Tetragonal RbCuS from first principles

RbCuS was built from RbCuO (I4/mmm) by replacing O by S.

Structure relaxed by r2SCAN in our DFT code. Also run on that structure: the hybrid HSE06 (our DFT code) and LDA (GPAW). Relaxed separately: PBEsol (our DFT code).

Computing times, on virtual CPUs of a shared AMD EPYC server
Method | k-points | One run
r2SCAN (our DFT code) | 5×5×5 | 72 s on 1 CPU
PBEsol (our DFT code) | 5×5×5 | 41 s on 1 CPU
LDA (GPAW) | 5×5×5 | not given
HSE06 (our DFT code) | 3×3×3 | 44 s on 2 CPUs
One run is the wall time to compute the 12-atom cell from scratch, at fixed geometry with those k-points, plus any analysis of its bands, orbitals and charges, which differs between methods. Semilocal runs correct the energies, forces and stresses of HSE06 (our DFT code) for a coarse k-mesh, and a single run's time leaves them out.

The formation energy's elemental references include the S8 molecule. The HSE06 k-mesh is coarse, which can put its gap about 0.05 eV off.

data_RbCuS
_symmetry_space_group_name_H-M 'I4/mmm'
_symmetry_Int_Tables_number 139
_cell_length_a 10.89
_cell_length_b 10.89
_cell_length_c 6.644
_cell_angle_alpha 90
_cell_angle_beta 90
_cell_angle_gamma 90
loop_
_atom_site_label
_atom_site_fract_x
_atom_site_fract_y
_atom_site_fract_z
S1 0.224 0.5 0
Cu1 0.3722 0.3722 0
Rb1 0 0.296 0

Rb has 4 S at 3.30 to 3.33 Å.

At 0 K, r2SCAN finds a vibration that is very soft or unstable.

Property | Method and value
Band gap (eV) | r2SCAN gives 1.84, HSE06 gives 2.63, PBEsol gives 1.55, LDA gives 1.37
Formation energy (eV/atom) | r2SCAN gives −0.843, PBEsol gives −0.692
Volume per atom (Å³) | r2SCAN gives 32.83, PBEsol gives 31.89
Mean static permittivity | r2SCAN gives 5.8, PBEsol gives 6.4
Harmonic-mean electron mass (m_e) | r2SCAN gives 0.572, HSE06 gives 0.521, PBEsol gives 0.608, LDA gives 0.493
Harmonic-mean hole mass (m_e) | r2SCAN gives 1.59, HSE06 gives 1.38, PBEsol gives 1.40, LDA gives 1.40
Mean electronic permittivity | r2SCAN gives 3.29, PBEsol gives 3.55
Highest TO phonon at Γ (cm⁻¹) | r2SCAN gives 414, PBEsol gives 423

In r2SCAN the gap is indirect; the valence edge is mainly S p and Cu d.